Monoclinic BiPb2TaO6 from first principles

BiPb2TaO6 was modelled from LaPb2TaO6 (C2/m; itself made from Ba2LaNbO6 by substitution) by replacing La by Bi.

How was it computed?
r2SCAN: meta-GGA DFT (VASP), gave the structure
mBJ: DFT with a model potential (VASP), at the r2SCAN geometry
PBEsol: plane-wave DFT (VASP), relaxed for itself

Computing times, on virtual CPUs of a shared server
Method | k-points | One run
r2SCAN (VASP) | 6×6×5 | not given
r2SCAN (GPAW) | 6×6×5 | 8.4 min on 8 CPUs
PBEsol (VASP) | 6×6×5 | not given
mBJ (VASP) | 6×6×5 | not given
B3LYP (VASP) | 3×3×3 | not given
One run is the wall time to compute the 10-atom cell from scratch, at fixed geometry with those k-points, plus any analysis of its bands, orbitals and charges, which differs between methods.

A machine-learned potential finds that this structure, once disturbed, distorts and gains at least 12 meV per atom. Spin-orbit coupling is left out of the properties listed below, though the crystal holds Bi and Pb.

What does the calculation predict?
Property | r2SCAN | mBJ | PBEsol
Band gap (eV) | 2.04 | 2.87 | 1.62
Formation energy (eV/atom) | −1.922 | n/a | −1.812
Volume per atom (Å³) | 15.07 | n/a | 14.87
Harmonic-mean electron mass (m_e) | 0.461 | 0.593 | 0.431
Harmonic-mean hole mass (m_e) | 0.48 | 0.53 | 0.47

In r2SCAN the gap is indirect; the valence edge is mainly O p; the conduction edge is mainly Pb p.

What is known of its stability?
At 0 K, the machine-learned potential PET-OMat-S finds it unstable, with imaginary vibration at the zone centre (down to 45i cm⁻¹).

Where are the atoms?
The crystal is monoclinic (C2/m). Its primitive cell in extended XYZ format, in Å:
10
Lattice="2.8709 -5.1022 -0.0103 5.8544 -0.0209 -0.0103 -2.977 1.748 5.062" pbc="T T T"
O 0.377 -0.221 3.458
O 5.371 -3.154 1.583
O 1.694 -2.631 4.24
O 2.625 -3.178 0.802
O 4.054 -0.744 0.802
O 3.123 -0.197 4.24
Bi -1.488 0.874 2.531
Ta 4.363 -2.562 -0.01
Pb 4.251 -2.496 3.965
Pb 1.497 -0.879 1.076